Relaxed structures: RhPt2

Films of RhPt2 with (001) faces were cut to different thicknesses. Each has the bulk's composition, and bare surfaces. The in-plane lattice was held at the bulk's, and all atoms relaxed.

RhPt2 (I41/amd), relaxed in OFR2 (VASP):
{"group": "I4_1/amd", "origin": 2, "cell": {"a": 3.878, "c": 23.29}, "sites": [["Pt", "8e", 0, 0.25, 0.125], ["Pt", "8e", 0, 0.25, 0.7909], ["Rh", "8e", 0, 0.25, 0.2904]]}

The (001) surface of RhPt2 (I41/amd), 5.8 Å film, relaxed in r2SCAN (our DFT code):
6
Lattice="3.8936 0 0 0 3.8936 0 0 0 16.9295" pbc="T T F"
Pt 1.947 0 6.582
Rh 0 1.947 6.58
Pt 0 0 8.465
Pt 1.947 1.947 8.465
Pt 1.947 0 10.348
Rh 0 1.947 10.349

The (001) surface of RhPt2 (I41/amd), 5.8 Å film, relaxed in PBEsol (VASP):
6
Lattice="3.8697 0 0 0 3.8697 0 0 0 16.9295" pbc="T T F"
Pt 1.935 0 6.585
Rh 0 1.935 6.591
Pt 0 0 8.465
Pt 1.935 1.935 8.465
Pt 1.935 0 10.344
Rh 0 1.935 10.338

The (001) surface of RhPt2 (I41/amd), 17.4 Å film, relaxed in r2SCAN (our DFT code):
18
Lattice="3.8936 0 0 0 3.8936 0 0 0 28.5536" pbc="T T F"
Pt 1.947 0 6.532
Rh 0 1.947 6.555
Pt 0 0 8.441
Pt 1.947 1.947 8.442
Pt 1.947 0 10.398
Rh 0 1.947 10.393
Pt 0 0 12.306
Rh 1.947 1.947 12.299
Pt 1.947 0 14.271
Pt 0 1.947 14.283
Pt 0 0 16.248
Rh 1.947 1.947 16.255
Rh 1.947 0 18.16
Pt 0 1.947 18.156
Pt 0 0 20.113
Pt 1.947 1.947 20.112
Rh 1.947 0 21.999
Pt 0 1.947 22.021

The (001) surface of RhPt2 (I41/amd), 17.4 Å film, relaxed in PBEsol (VASP):
18
Lattice="3.8697 0 0 0 3.8697 0 0 0 28.5536" pbc="T T F"
Pt 1.935 0 6.573
Rh 0 1.935 6.596
Pt 0 0 8.472
Pt 1.935 1.935 8.473
Pt 1.935 0 10.418
Rh 0 1.935 10.415
Pt 0 0 12.319
Rh 1.935 1.935 12.313
Pt 1.935 0 14.273
Pt 0 1.935 14.281
Pt 0 0 16.235
Rh 1.935 1.935 16.241
Rh 1.935 0 18.139
Pt 0 1.935 18.135
Pt 0 0 20.082
Pt 1.935 1.935 20.081
Rh 1.935 0 21.957
Pt 0 1.935 21.981
